Relaxed structures: Na2CuCl3

Hydrostatic pressure was applied to Na2CuCl3. The atoms and the lattice relaxed at each pressure.

Na2CuCl3 (P-3m1), at 3 GPa, relaxed in PBEsol (GPAW):
{"group": "P-3m1", "cell": {"a": 3.735, "c": 9.039}, "sites": [["Cl", "1a", 0, 0, 0], ["Cl", "2d", "1/3", "2/3", 0.358], ["Cu", "1b", 0, 0, 0.5], ["Na", "2d", "1/3", "2/3", 0.8216]]}

Na2CuCl3 (P-3m1), at 6 GPa, relaxed in PBEsol (GPAW):
{"group": "P-3m1", "cell": {"a": 3.677, "c": 8.859}, "sites": [["Cl", "1a", 0, 0, 0], ["Cl", "2d", "1/3", "2/3", 0.3562], ["Cu", "1b", 0, 0, 0.5], ["Na", "2d", "1/3", "2/3", 0.8224]]}

Na2CuCl3 (P-3m1), at 12 GPa, relaxed in PBEsol (GPAW):
{"group": "P-3m1", "cell": {"a": 3.594, "c": 8.58}, "sites": [["Cl", "1a", 0, 0, 0], ["Cl", "2d", "1/3", "2/3", 0.3535], ["Cu", "1b", 0, 0, 0.5], ["Na", "2d", "1/3", "2/3", 0.8235]]}
